Relaxed structures: ReRu3

Biaxial strain was applied to ReRu3 in the (10-10) plane. Positive strain is tensile. The atoms and the rest of the lattice relaxed, so that the only stress is the imposed one.

ReRu3 (P63/mmc), +0.75% biaxial strain in the (10-10) plane, relaxed in PBEsol (VASP):
{"group": "Cmcm", "cell": {"a": 5.454, "b": 9.332, "c": 4.315}, "sites": [["Re", "4c", 0, 0.3333, 0.25], ["Ru", "4c", 0, 0.1666, 0.75], ["Ru", "8g", 0.2492, 0.4162, 0.75]]}

ReRu3 (P63/mmc), +1.5% biaxial strain in the (10-10) plane, relaxed in PBEsol (VASP):
{"group": "Cmcm", "cell": {"a": 5.495, "b": 9.288, "c": 4.347}, "sites": [["Re", "4c", 0, 0.3334, 0.25], ["Ru", "4c", 0, 0.1661, 0.75], ["Ru", "8g", 0.2489, 0.416, 0.75]]}

ReRu3 (P63/mmc), +2.25% biaxial strain in the (10-10) plane, relaxed in PBEsol (VASP):
{"group": "Cmcm", "cell": {"a": 5.536, "b": 9.246, "c": 4.379}, "sites": [["Re", "4c", 0, 0.3334, 0.25], ["Ru", "4c", 0, 0.1657, 0.75], ["Ru", "8g", 0.2486, 0.4158, 0.75]]}

ReRu3 (P63/mmc), +2.25% biaxial strain in the (10-10) plane, other dimensions held, relaxed in PBEsol (VASP):
{"group": "Cmcm", "cell": {"a": 5.536, "b": 9.377, "c": 4.379}, "sites": [["Re", "4c", 0, 0.3332, 0.25], ["Ru", "4c", 0, 0.1664, 0.75], ["Ru", "8g", 0.2485, 0.416, 0.75]]}
